Trigonal Mg3Hg3Se2Te4 from first principles

This crystal was derived from Cd3Hg3Se2Te4 (P3m1; itself made from CdTe by substitution) by replacing Cd by Mg.

Method
We optimised the atoms and lattice with plane-wave PBEsol, keeping the symmetry. We then ran the hybrid HSE06 on the result. For comparison we relaxed it with the machine-learned potential PET-MAD-S 1.6.

Computing times, on virtual CPUs of a shared Intel Xeon (Granite Rapids) server
Method | k-points | One run
PBEsol | 6×6×1 | 82 s on 1 CPU
HSE06 | 4×4×1 | 2.5 min on 6 CPUs
PET-MAD-S 1.6 | n/a | under 1 s on 1 CPU
One run is the wall time to compute the 12-atom cell from scratch, at fixed geometry with those k-points, plus any analysis of its bands, orbitals and charges, which differs between methods.

Spin-orbit coupling is left out of the properties listed below, though the crystal holds Hg and Te.

Structure
data_Mg3Hg3Se2Te4
_symmetry_space_group_name_H-M 'P3m1'
_symmetry_Int_Tables_number 156
_cell_length_a 4.483
_cell_length_b 4.483
_cell_length_c 21.739
_cell_angle_alpha 90
_cell_angle_beta 90
_cell_angle_gamma 120
loop_
_atom_site_label
_atom_site_fract_x
_atom_site_fract_y
_atom_site_fract_z
Se1 0 0 0.3606
Se2 0.6667 0.3333 0.2134
Mg1 0.6667 0.3333 0.8359
Mg2 0.6667 0.3333 0.3322
Mg3 0.3333 0.6667 0.1841
Te1 0 0 0.879
Te2 0.6667 0.3333 0.7071
Te3 0.3333 0.6667 0.5308
Te4 0.3333 0.6667 0.0554
Hg1 0 0 0.0083
Hg2 0.3333 0.6667 0.6596
Hg3 0 0 0.4836

Stability
At 0 K, PBEsol finds no imaginary vibration at the zone centre.

Properties
Property | PBEsol | HSE06 | PET-MAD-S 1.6
Band gap (eV) | 0.12 | 0.93 | n/a
Formation energy (eV/atom) | −0.569 | n/a | −0.731
Volume per atom (Å³) | 31.54 | n/a | 32.18
Bulk modulus (GPa) | 41 | n/a | 41
Shear modulus (GPa) | 13 | n/a | 14

The PBEsol gap is so narrow that the bands may be crossed or inverted.